Relaxed structures: Al4C3

A uniaxial stress strained Al4C3 along [0001]. Positive strain is tensile. The atoms and the rest of the lattice relaxed, so that the only stress is the imposed one.

Al4C3 (R-3m), +1% uniaxial strain along [0001], relaxed in PBEsol (VASP):
{"group": "R-3m", "cell": {"a": 3.335, "c": 25.236}, "sites": [["Al", "6c", 0, 0, 0.13], ["Al", "6c", 0, 0, 0.2934], ["C", "3a", 0, 0, 0], ["C", "6c", 0, 0, 0.2168]]}

Al4C3 (R-3m), +2% uniaxial strain along [0001], relaxed in PBEsol (VASP):
{"group": "R-3m", "cell": {"a": 3.331, "c": 25.486}, "sites": [["Al", "6c", 0, 0, 0.1299], ["Al", "6c", 0, 0, 0.2934], ["C", "3a", 0, 0, 0], ["C", "6c", 0, 0, 0.217]]}

Al4C3 (R-3m), +3% uniaxial strain along [0001], relaxed in PBEsol (VASP):
{"group": "R-3m", "cell": {"a": 3.327, "c": 25.736}, "sites": [["Al", "6c", 0, 0, 0.1298], ["Al", "6c", 0, 0, 0.2934], ["C", "3a", 0, 0, 0], ["C", "6c", 0, 0, 0.2173]]}

Al4C3 (R-3m), +3% uniaxial strain along [0001], other dimensions held, relaxed in PBEsol (VASP):
{"group": "R-3m", "cell": {"a": 3.339, "c": 25.736}, "sites": [["Al", "6c", 0, 0, 0.1298], ["Al", "6c", 0, 0, 0.2934], ["C", "3a", 0, 0, 0], ["C", "6c", 0, 0, 0.2172]]}
